Cubic Ba2PtCdC6 from first principles

This crystal was derived from Ba2OsCdC6 (Fm-3m; itself made from Ba2LiOsO6 by substitution) by replacing Os by Pt.

How was it computed?
We optimised the atoms and lattice with plane-wave PBEsol in GPAW, keeping the symmetry. For comparison we relaxed it with the machine-learned potential MACE-MPA-0.

Computing times, on virtual CPUs of a shared server
Method | k-points | One run
PBEsol (GPAW) | 6×6×6 | 86 s on 2 CPUs
r2SCAN (VASP) | 6×6×6 | not given
MACE-MPA-0 | n/a | under 1 s on 1 CPU
One run is the wall time to compute the 10-atom cell from scratch, at fixed geometry with those k-points, plus any analysis of its bands, orbitals and charges, which differs between methods.

A machine-learned potential finds that this structure, once disturbed, distorts and gains at least 1315 meV per atom. The density of states is a broadened average over interpolated bands, and can be 20% or more from the value at the Fermi level itself. The formation energy's elemental references include diamond-cubic C.

What does the calculation predict?
Property | PBEsol | MACE-MPA-0
Formation energy (eV/atom) | 2.032 | 1.833
Volume per atom (Å³) | 16.15 | 17.91
Bulk modulus (GPa) | n/a | 63
Density of states at E_F (states/eV per atom) | 1.09 | n/a

It has no band gap in PBEsol.

What is known of its stability?
At 0 K, MACE-MPA-0 finds it unstable, with imaginary vibration at the zone centre (down to 215i cm⁻¹). In PBEsol it is unstable against its elements.

Where are the atoms?
The crystal is cubic, Fm-3m (No. 225), with a = 8.644 Å. Its sites are C 24e (0, 0, 0.235); Cd 4b (0, 0, 1/2); Ba 8c (1/4, 1/4, 1/4); Pt 4a (0, 0, 0).